Orthorhombic Ho3CoGa3 from first principles

The starting structure is that of Sc3RuSi3 (Pnma), with Sc replaced by Ho, Ru replaced by Co, and Si replaced by Ga.

VASP relaxed the atoms and the lattice in PBE, with PBE PAW potentials (Co, Ga_d, Ho_3), a 520 eV cutoff, Gaussian smearing of 0.1 eV and 2×6×3 k-points along the computed cell's own vectors. The spins are collinear and spin–orbit coupling is left out, so no moment has an orbital part. An atom's moment is the part within a sphere round it, so the atoms' moments needn't add up to the cell's.

Computing times, on virtual CPUs of a shared server
Method | k-points | Work | Runs | Total CPU time
PBE (VASP) | 2×6×3 | 1 cell of 28 atoms, relaxed | 5 | 11 h
A total includes any relaxation, mostly from another method's geometry, and further runs for band edges, spin states, other properties or references, whose cells and meshes can differ.

The 4f electrons of Ho are frozen in the core, as in Ho³⁺, so no computed moment includes theirs. By Hund's rules the free ion has 10 μB, from spin and orbit together, and a crystal's field can lower that. The PBE formation energy is against the pure elements, each relaxed by the same method, and has no fitted corrections. In a test on known compounds, such values lay typically 0.05 eV per atom from measured enthalpies, and over 0.18 in one case of ten. It doesn't show whether the crystal is stable against other compounds.

The crystal is orthorhombic, Pnma (No. 62), with a = 12.804 Å, b = 4.433 Å, c = 10.240 Å. These and the sites are of the conventional cell, and the computed one has 28 atoms.

Element | Site | Position | Spin moment in PBE, without the 4f electrons of Ho (μB)
Co | 4c | 0.1784, 1/4, 0.1017 | 0.00
Ga | 4c | 0.1824, 3/4, 0.0080 | 0.00
Ga | 4c | 0.3403, 1/4, 0.2363 | 0.00
Ga | 4c | 0.0488, 1/4, 0.2823 | 0.00
Ho | 4c | 0.0389, 1/4, 0.8907 | 0.00
Ho | 4c | 0.0921, 1/4, 0.5700 | 0.00
Ho | 4c | 0.2001, 3/4, 0.3239 | 0.00

Property | Method and value
Net spin moment of the 28-atom cell, without the 4f electrons of Ho | PBE gives 0.00 μB
Formation energy | PBE gives −0.511 eV/atom
Volume | PBE gives 20.76 Å³ per atom

In PBE the state given has no atom with a moment of 0.1 μB or more, and no gap or one of under 0.1 eV. Its spins started with sizes of 2.5 μB on Co. The crystal was first relaxed from a start with parallel spins, and two other patterns of signs were then tried at that geometry. Both ended with much the same moments as the first. An order that wasn't tried may lie lower. The relaxation kept the symmetry of the atoms and their starting spins. Any distortions of under 0.02 Å were then averaged out.